Relaxed structures: MgTe

In MgTe, one Te atom in 16 was replaced by P, Cl or As. All runs used one cell of 32 atoms, in which the atoms and the lattice relaxed.

MgTe (F-43m), relaxed in r2SCAN+D4:
{"group": "F-43m", "cell": {"a": 6.442}, "sites": [["Mg", "4a", 0, 0, 0], ["Te", "4d", 0.25, 0.25, 0.75]]}

P substituting for Te in MgTe (F-43m), 1 in 16, relaxed in r2SCAN:
{"group": "I-43m", "cell": {"a": 12.85}, "sites": [["Mg", "8c", 0.1124, 0.1124, 0.1124], ["Mg", "24g", 0.1259, 0.374, 0.374], ["P", "2a", 0, 0, 0], ["Te", "6b", 0, 0, 0.5], ["Te", "24g", 0.0015, 0.2475, 0.2475]]}

P substituting for Te in MgTe (F-43m), 1 in 16, relaxed in PBEsol:
{"group": "I-43m", "cell": {"a": 12.794}, "sites": [["Mg", "8c", 0.1122, 0.1122, 0.1122], ["Mg", "24g", 0.1259, 0.1259, 0.6262], ["P", "2a", 0, 0, 0], ["Te", "6b", 0, 0, 0.5], ["Te", "24g", 0.0021, 0.2475, 0.2475]]}

P substituting for Te in MgTe (F-43m), 1 in 16, relaxed in r2SCAN+D4:
{"group": "I-43m", "cell": {"a": 12.802}, "sites": [["Mg", "8c", 0.1125, 0.1125, 0.1125], ["Mg", "24g", 0.1259, 0.374, 0.374], ["P", "2a", 0, 0, 0], ["Te", "6b", 0, 0, 0.5], ["Te", "24g", 0.0017, 0.2475, 0.2475]]}

Cl substituting for Te in MgTe (F-43m), 1 in 16, relaxed in r2SCAN:
{"group": "I-43m", "cell": {"a": 12.89}, "sites": [["Cl", "2a", 0, 0, 0], ["Mg", "8c", 0.1213, 0.1213, 0.1213], ["Mg", "24g", 0.1239, 0.3741, 0.3741], ["Te", "6b", 0, 0, 0.5], ["Te", "24g", 0.0004, 0.2477, 0.7523]]}

Cl substituting for Te in MgTe (F-43m), 1 in 16, relaxed in PBEsol:
{"group": "I-43m", "cell": {"a": 12.846}, "sites": [["Cl", "2a", 0, 0, 0], ["Mg", "8c", 0.1206, 0.1206, 0.1206], ["Mg", "24g", 0.1237, 0.374, 0.374], ["Te", "6b", 0, 0, 0.5], ["Te", "24g", 0.0005, 0.2476, 0.7524]]}

Cl substituting for Te in MgTe (F-43m), 1 in 16, relaxed in r2SCAN+D4:
{"group": "I-43m", "cell": {"a": 12.835}, "sites": [["Cl", "2a", 0, 0, 0], ["Mg", "8c", 0.1211, 0.1211, 0.1211], ["Mg", "24g", 0.1238, 0.374, 0.374], ["Te", "6b", 0, 0, 0.5], ["Te", "24g", 0.0004, 0.2475, 0.7525]]}

As substituting for Te in MgTe (F-43m), 1 in 16, relaxed in r2SCAN:
{"group": "I-43m", "cell": {"a": 12.876}, "sites": [["As", "2a", 0, 0, 0], ["Mg", "8c", 0.1161, 0.1161, 0.1161], ["Mg", "24g", 0.1256, 0.1256, 0.6257], ["Te", "6b", 0, 0, 0.5], ["Te", "24g", 0.001, 0.2484, 0.2484]]}

As substituting for Te in MgTe (F-43m), 1 in 16, relaxed in PBEsol:
{"group": "I-43m", "cell": {"a": 12.821}, "sites": [["As", "2a", 0, 0, 0], ["Mg", "8c", 0.1159, 0.1159, 0.1159], ["Mg", "24g", 0.1255, 0.1255, 0.6261], ["Te", "6b", 0, 0, 0.5], ["Te", "24g", 0.0015, 0.2484, 0.2484]]}

As substituting for Te in MgTe (F-43m), 1 in 16, relaxed in r2SCAN+D4:
{"group": "I-43m", "cell": {"a": 12.828}, "sites": [["As", "2a", 0, 0, 0], ["Mg", "8c", 0.1161, 0.1161, 0.1161], ["Mg", "24g", 0.1256, 0.1256, 0.6257], ["Te", "6b", 0, 0, 0.5], ["Te", "24g", 0.0011, 0.2484, 0.2484]]}
